Orthorhombic Mg3CdSe2Te2 from first principles

This crystal was modelled from Pb3SnSe2Te2 (Pmmm; itself made from PbSe by substitution) by replacing Pb by Mg, then replacing Sn by Cd.

The geometry is from r2SCAN (VASP, 450 eV cutoff) under symmetry constraints. Values from PBEsol (VASP), the machine-learned potential PET-OMat-S and MS2 (VASP) follow a separate relaxation.

Computing times, on virtual CPUs of a shared server
Method | k-points | One run
r2SCAN (VASP) | 9×6×5 | not given
r2SCAN (GPAW) | 9×6×5 | 4.9 min on 8 CPUs
PBEsol (VASP) | 9×6×5 | not given
MS2 (VASP) | 9×6×5 | not given
PET-OMat-S | n/a | under 1 s on 1 CPU
One run is the wall time to compute the 8-atom cell from scratch, at fixed geometry with those k-points, plus any analysis of its bands, orbitals and charges, which differs between methods.

A machine-learned potential finds that this structure, once disturbed, distorts and gains at least 13 meV per atom. Spin-orbit coupling is left out of the properties listed below, though the crystal holds Te.

The crystal is orthorhombic (Pmmm). Its primitive cell in POSCAR format:
Mg3CdSe2Te2
1.0
0 0 -4.09
0 5.7484 0
8.1889 0 0
Se Cd Te Mg
2 1 2 3
Direct
0.5 0 0.2591
0.5 0 0.7409
0 0 0
0 0.5 0
0 0.5 0.5
0.5 0.5 0.2527
0 0 0.5
0.5 0.5 0.7473

Cd has 4 Se at 2.95 and 2 Te at 2.87 Å.

Property | r2SCAN | PBEsol | PET-OMat-S | MS2
Band gap (eV) | 0.61 | 0.09 | n/a | 0.41
Formation energy (eV/atom) | −0.984 | −0.814 | −0.806 | −0.869
Volume per atom (Å³) | 24.07 | 23.61 | 24.58 | 23.74
Bulk modulus (GPa) | n/a | 58 | 50 | n/a
Harmonic-mean electron mass (m_e) | 0.166 | n/a | n/a | 0.155
Harmonic-mean hole mass (m_e) | 0.46 | n/a | n/a | n/a
Shear modulus (GPa) | n/a | 35 | 31 | n/a

In r2SCAN the gap is indirect; the valence edge is mainly Se p and Te p; the conduction edge is mainly Cd s and Mg s.

At 0 K, PET-OMat-S finds it unstable, with imaginary vibration at the zone centre (down to 31i cm⁻¹).